Trigonal Ag5As from first principles

This crystal was modelled from Au5Sb (R32; itself made from Au5Sn by substitution) by replacing Sb by As, then replacing Au by Ag.

Method
The geometry is from PBEsol (GPAW, 550 eV cutoff) under symmetry constraints. Values from the machine-learned potential SevenNet-l3i5 follow a separate relaxation.

Computing times, on virtual CPUs of a shared server
Method | k-points | One run
PBEsol (GPAW) | 9×9×9 | 3.6 min on 2 CPUs
r2SCAN (VASP) | 9×9×9 | not given
SevenNet-l3i5 | n/a | under 1 s on 1 CPU
One run is the wall time to compute the 6-atom cell from scratch, at fixed geometry with those k-points, plus any analysis of its bands, orbitals and charges, which differs between methods.

The density of states is a broadened average over interpolated bands, and can be 20% or more from the value at the Fermi level itself.

Structure
The crystal is trigonal (R32). Its primitive cell in fractional coordinates:
a, b, c = 5.475, 5.475, 5.475 Å; α, β, γ = 54.76°, 54.76°, 54.76°
As 0 0 0
Ag 0.666 0.666 0.666
Ag 0.5 0.1669 0.8331
Ag 0.8331 0.5 0.1669
Ag 0.1669 0.8331 0.5
Ag 0.334 0.334 0.334

Stability
At 0 K, SevenNet-l3i5 finds no imaginary vibration in a supercell of 48 atoms. In PBEsol it is unstable against its elements.

Properties
Property | PBEsol | SevenNet-l3i5
Formation energy (eV/atom) | 0.062 | 0.064
Volume per atom (Å³) | 16.98 | 18.25
Bulk modulus (GPa) | n/a | 90
Density of states at E_F (states/eV per atom) | 0.26 | n/a

It has no band gap in PBEsol.